Relaxed structures: Ca2SiO4

Biaxial strain was applied to Ca2SiO4 in the (110) plane. Positive strain is tensile. The atoms and the rest of the lattice relaxed, so that the only stress is the imposed one.

Ca2SiO4 (I4/mmm), relaxed in vdW-DF-cx (SIESTA):
{"group": "I4/mmm", "cell": {"a": 3.586, "c": 11.675}, "sites": [["Ca", "4e", 0, 0, 0.3534], ["O", "4c", 0, 0.5, 0], ["O", "4e", 0, 0, 0.1569], ["Si", "2a", 0, 0, 0]]}

Ca2SiO4 (I4/mmm), -1% biaxial strain in the (110) plane, relaxed in PBEsol (VASP):
{"group": "Fmmm", "cell": {"a": 4.997, "b": 5.072, "c": 11.489}, "sites": [["Ca", "8i", 0, 0, 0.3535], ["O", "8e", 0.25, 0.25, 0], ["O", "8i", 0, 0, 0.1567], ["Si", "4a", 0, 0, 0]]}

Ca2SiO4 (I4/mmm), -1% biaxial strain in the (110) plane, relaxed in r2SCAN (VASP):
{"group": "Fmmm", "cell": {"a": 4.999, "b": 5.072, "c": 11.563}, "sites": [["Ca", "8i", 0, 0, 0.3536], ["O", "8e", 0.25, 0.25, 0], ["O", "8i", 0, 0, 0.1557], ["Si", "4a", 0, 0, 0]]}

Ca2SiO4 (I4/mmm), -1% biaxial strain in the (110) plane, relaxed in vdW-DF-cx (SIESTA):
{"group": "Fmmm", "cell": {"a": 5.02, "b": 5.093, "c": 11.559}, "sites": [["Ca", "8i", 0, 0, 0.3533], ["O", "8e", 0.25, 0.25, 0], ["O", "8i", 0, 0, 0.1574], ["Si", "4a", 0, 0, 0]]}

Ca2SiO4 (I4/mmm), +1% biaxial strain in the (110) plane, relaxed in PBEsol (VASP):
{"group": "Fmmm", "cell": {"a": 5.024, "b": 5.098, "c": 11.721}, "sites": [["Ca", "8i", 0, 0, 0.3538], ["O", "8e", 0.25, 0.25, 0], ["O", "8i", 0, 0, 0.1554], ["Si", "4a", 0, 0, 0]]}

Ca2SiO4 (I4/mmm), +1% biaxial strain in the (110) plane, relaxed in r2SCAN (VASP):
{"group": "Fmmm", "cell": {"a": 5.028, "b": 5.1, "c": 11.796}, "sites": [["Ca", "8i", 0, 0, 0.354], ["O", "8e", 0.25, 0.25, 0], ["O", "8i", 0, 0, 0.1543], ["Si", "4a", 0, 0, 0]]}

Ca2SiO4 (I4/mmm), +1% biaxial strain in the (110) plane, relaxed in vdW-DF-cx (SIESTA):
{"group": "Fmmm", "cell": {"a": 5.05, "b": 5.121, "c": 11.793}, "sites": [["Ca", "8i", 0, 0, 0.3535], ["O", "8e", 0.25, 0.25, 0], ["O", "8i", 0, 0, 0.1562], ["Si", "4a", 0, 0, 0]]}

Ca2SiO4 (I4/mmm), +2% biaxial strain in the (110) plane, relaxed in PBEsol (VASP):
{"group": "Fmmm", "cell": {"a": 5.003, "b": 5.148, "c": 11.837}, "sites": [["Ca", "8i", 0, 0, 0.3541], ["O", "8e", 0.25, 0.25, 0], ["O", "8i", 0, 0, 0.1546], ["Si", "4a", 0, 0, 0]]}

Ca2SiO4 (I4/mmm), +2% biaxial strain in the (110) plane, relaxed in r2SCAN (VASP):
{"group": "Fmmm", "cell": {"a": 5.008, "b": 5.15, "c": 11.913}, "sites": [["Ca", "8i", 0, 0, 0.3544], ["O", "8e", 0.25, 0.25, 0], ["O", "8i", 0, 0, 0.1536], ["Si", "4a", 0, 0, 0]]}

Ca2SiO4 (I4/mmm), +2% biaxial strain in the (110) plane, relaxed in vdW-DF-cx (SIESTA):
{"group": "Fmmm", "cell": {"a": 5.031, "b": 5.172, "c": 11.91}, "sites": [["Ca", "8i", 0, 0, 0.3538], ["O", "8e", 0.25, 0.25, 0], ["O", "8i", 0, 0, 0.1555], ["Si", "4a", 0, 0, 0]]}

Ca2SiO4 (I4/mmm), +2% biaxial strain in the (110) plane, other dimensions held, relaxed in PBEsol (VASP):
{"group": "Fmmm", "cell": {"a": 5.047, "b": 5.148, "c": 11.837}, "sites": [["Ca", "8i", 0, 0, 0.3543], ["O", "8e", 0.25, 0.25, 0], ["O", "8i", 0, 0, 0.1544], ["Si", "4a", 0, 0, 0]]}

Ca2SiO4 (I4/mmm), +2% biaxial strain in the (110) plane, other dimensions held, relaxed in r2SCAN (VASP):
{"group": "Fmmm", "cell": {"a": 5.049, "b": 5.15, "c": 11.913}, "sites": [["Ca", "8i", 0, 0, 0.3546], ["O", "8e", 0.25, 0.25, 0], ["O", "8i", 0, 0, 0.1533], ["Si", "4a", 0, 0, 0]]}

Ca2SiO4 (I4/mmm), +2% biaxial strain in the (110) plane, other dimensions held, relaxed in vdW-DF-cx (SIESTA):
{"group": "Fmmm", "cell": {"a": 5.071, "b": 5.172, "c": 11.91}, "sites": [["Ca", "8i", 0, 0, 0.3541], ["O", "8e", 0.25, 0.25, 0], ["O", "8i", 0, 0, 0.1553], ["Si", "4a", 0, 0, 0]]}
